Relaxed structures: Sb2Se2Te

A uniaxial stress strained a sheet of Sb2Se2Te in its plane, at right angles to a shortest lattice vector. Positive strain is tensile. The atoms and the rest of the lattice relaxed, so that the only stress is the imposed one.

A sheet of Sb2Se2Te, relaxed in r2SCAN (VASP):
5
Lattice="0 4.1233 0 -3.5709 -2.0617 0 0 0 20.1236" pbc="T T F"
Se -2.381 0 6.495
Sb -1.19 2.062 7.989
Te 0 0 10.062
Sb -2.381 0 12.135
Se -1.19 2.062 13.628

A sheet of Sb2Se2Te, +0.75% uniaxial strain in its plane, at right angles to a shortest lattice vector, relaxed in r2SCAN (VASP):
5
Lattice="0 4.1136 0 -3.5976 -2.0568 0 0 0 20.1236" pbc="T T F"
Se -2.415 0 6.504
Sb -1.214 2.057 7.992
Te 0 0 10.062
Sb -2.384 0 12.131
Se -1.183 2.057 13.619

A sheet of Sb2Se2Te, +0.75% uniaxial strain in its plane, at right angles to a shortest lattice vector, relaxed in PBE (VASP):
5
Lattice="0 4.1418 0 -3.6208 -2.0709 0 0 0 20.1236" pbc="T T F"
Se -2.43 0 6.485
Sb -1.22 2.071 7.984
Te 0 0 10.062
Sb -2.401 0 12.14
Se -1.191 2.071 13.639

A sheet of Sb2Se2Te, +1.5% uniaxial strain in its plane, at right angles to a shortest lattice vector, relaxed in r2SCAN (VASP):
5
Lattice="0 4.1041 0 -3.6243 -2.0521 0 0 0 20.1236" pbc="T T F"
Se -2.449 0 6.512
Sb -1.237 2.052 7.995
Te 0 0 10.062
Sb -2.387 0 12.128
Se -1.176 2.052 13.611

A sheet of Sb2Se2Te, +1.5% uniaxial strain in its plane, at right angles to a shortest lattice vector, relaxed in PBE (VASP):
5
Lattice="0 4.1333 0 -3.6477 -2.0667 0 0 0 20.1236" pbc="T T F"
Se -2.463 0 6.495
Sb -1.242 2.067 7.988
Te 0 0 10.062
Sb -2.406 0 12.136
Se -1.184 2.067 13.629

A sheet of Sb2Se2Te, +2.25% uniaxial strain in its plane, at right angles to a shortest lattice vector, relaxed in r2SCAN (VASP):
5
Lattice="0 4.0961 0 -3.6511 -2.048 0 0 0 20.1236" pbc="T T F"
Se -2.482 0 6.522
Sb -1.261 2.048 7.999
Te 0 0 10.062
Sb -2.39 0 12.125
Se -1.169 2.048 13.602

A sheet of Sb2Se2Te, +2.25% uniaxial strain in its plane, at right angles to a shortest lattice vector, relaxed in PBE (VASP):
5
Lattice="0 4.1255 0 -3.6747 -2.0627 0 0 0 20.1236" pbc="T T F"
Se -2.496 0 6.505
Sb -1.264 2.063 7.992
Te 0 0 10.062
Sb -2.411 0 12.132
Se -1.179 2.063 13.619

A sheet of Sb2Se2Te, +2.25% uniaxial strain in its plane, at right angles to a shortest lattice vector, other dimensions held, relaxed in r2SCAN (VASP):
5
Lattice="0 4.1232 0 -3.6511 -2.0616 0 0 0 20.1236" pbc="T T F"
Se -2.471 0 6.534
Sb -1.251 2.062 8.005
Te 0 0 10.062
Sb -2.4 0 12.119
Se -1.18 2.062 13.59

A sheet of Sb2Se2Te, +2.25% uniaxial strain in its plane, at right angles to a shortest lattice vector, other dimensions held, relaxed in PBE (VASP):
5
Lattice="0 4.1498 0 -3.6747 -2.0749 0 0 0 20.1236" pbc="T T F"
Se -2.486 0 6.515
Sb -1.256 2.075 7.996
Te 0 0 10.062
Sb -2.419 0 12.127
Se -1.188 2.075 13.609
